Relaxed structures: CuGaO2

The amount of P in CuGaO2 was varied, by putting it in place of one Ga atom in cells of 28 and 16 atoms. In each cell the atoms and the lattice relaxed.

CuGaO2 (R-3m), relaxed in LDA (SIESTA):
{"group": "R-3m", "cell": {"a": 2.939, "c": 17.037}, "sites": [["Cu", "3a", 0, 0, 0], ["Ga", "3b", 0, 0, 0.5], ["O", "6c", 0, 0, 0.1073]]}

P substituting for Ga in CuGaO2 (R-3m), 14.3% P, relaxed in r2SCAN (VASP):
28
Lattice="1.5012 -4.3196 5.7317 3.0443 3.5085 5.7607 -4.5192 0.8699 5.7403" pbc="T T T"
O -0.04 -0.014 1.845
O 1.512 0.932 3.84
O -1.53 0.938 3.892
O -0.038 -1.436 3.972
Cu 1.514 0.824 5.71
Cu -0.02 -1.594 5.781
Cu -1.518 0.948 5.753
O 0.014 -1.724 7.634
O 1.552 0.693 7.609
O -1.52 0.966 7.612
P 2.736 -0.126 8.51
Ga 1.449 -2.668 8.6
Ga -1.586 -2.599 8.593
Ga -3.07 -0.035 8.599
Ga -0.126 -0.016 8.584
Ga -1.437 2.604 8.693
Ga 1.524 2.686 8.721
O -1.541 -0.838 9.638
O 1.565 -0.822 9.556
O 0.08 1.659 9.589
Cu 0.186 1.789 11.44
Cu -1.579 -0.772 11.482
Cu 1.64 -0.828 11.467
Cu -1.412 4.288 11.509
O 0.275 1.931 13.244
O 1.564 -0.871 13.331
O -1.632 -0.707 13.362
O 0.258 -0.141 15.439

P substituting for Ga in CuGaO2 (R-3m), 14.3% P, relaxed in PBEsol (VASP):
28
Lattice="1.4972 -4.3174 5.7185 3.0256 3.4888 5.7366 -4.5093 0.8661 5.7251" pbc="T T T"
O -0.035 -0.016 1.834
O 1.501 0.915 3.838
O -1.529 0.924 3.88
O -0.042 -1.482 3.952
Cu 1.504 0.816 5.698
Cu -1.516 0.919 5.731
Cu -0.028 -1.59 5.761
O 0.006 -1.725 7.604
O 1.555 0.708 7.582
O -1.524 0.941 7.582
P 2.779 -0.106 8.508
Ga 1.446 -2.661 8.577
Ga -1.578 -2.603 8.571
Ga -3.06 -0.038 8.579
Ga -0.113 -0.021 8.563
Ga -1.454 2.59 8.652
Ga 1.509 2.653 8.669
O 1.56 -0.826 9.542
O -1.539 -0.849 9.615
O 0.062 1.658 9.565
Cu 1.612 -0.844 11.43
Cu 0.168 1.782 11.406
Cu -1.574 -0.779 11.452
Cu -1.413 4.261 11.468
O 0.211 1.876 13.211
O 1.54 -0.884 13.281
O -1.614 -0.722 13.319
O 0.203 -0.138 15.385

P substituting for Ga in CuGaO2 (R-3m), 25% P, relaxed in r2SCAN (VASP):
16
Lattice="3.0954 5.3613 0 2.9772 -5.2931 -0.1213 0.0762 -3.6182 -5.8414" pbc="T T T"
Cu 1.503 -6.092 -5.818
Cu 2.929 -3.622 -5.818
Cu 1.765 -1.022 -5.837
O 2.744 1.987 -4.162
O 3.027 -3.808 -3.965
O 1.722 -0.998 -3.95
O 4.809 -0.723 -3.965
P 1.852 -4.647 -3.131
Ga 0.123 -1.96 -3
Ga 1.756 0.868 -3
Ga 2.996 -1.733 -2.625
O 2.971 -5.293 -2.099
O 4.566 -2.64 -2.021
O 1.474 -2.479 -1.79
O 2.881 -0.042 -1.79
Cu 5.885 0.173 -0.238

P substituting for Ga in CuGaO2 (R-3m), 25% P, relaxed in PBEsol (VASP):
16
Lattice="3.0676 5.3132 0 2.9764 -5.2606 -0.0928 0.0579 -3.5756 -5.8051" pbc="T T T"
Cu 1.494 -6.024 -5.77
Cu 2.893 -3.6 -5.77
Cu 1.714 -0.993 -5.803
O 2.751 1.95 -4.128
O 2.994 -3.736 -3.921
O 1.685 -0.976 -3.932
O 4.73 -0.73 -3.921
P 1.788 -4.578 -3.066
Ga 0.117 -1.923 -2.972
Ga 1.721 0.855 -2.972
Ga 3 -1.736 -2.639
O 2.955 -5.252 -2.058
O 4.557 -2.634 -1.975
O 1.481 -2.481 -1.775
O 2.886 -0.048 -1.775
Cu 5.872 0.148 -0.207

P substituting for Ga in CuGaO2 (R-3m), 25% P, relaxed in LDA (SIESTA):
16
Lattice="2.9885 5.1763 0 2.9437 -5.1504 -0.0498 0.031 -3.4687 -5.7538" pbc="T T T"
Cu 1.465 -5.889 -5.7
Cu 2.841 -3.506 -5.7
Cu 1.622 -0.94 -5.746
O 2.705 1.886 -4.09
O 2.926 -3.57 -3.856
O 1.599 -0.926 -3.895
O 4.552 -0.754 -3.856
P 1.665 -4.415 -2.974
Ga 0.105 -1.846 -2.919
Ga 1.648 0.827 -2.919
Ga 2.987 -1.728 -2.7
O 2.892 -5.124 -2.003
O 4.506 -2.605 -1.9
O 1.492 -2.449 -1.75
O 2.864 -0.072 -1.75
Cu 5.747 0.13 -0.168
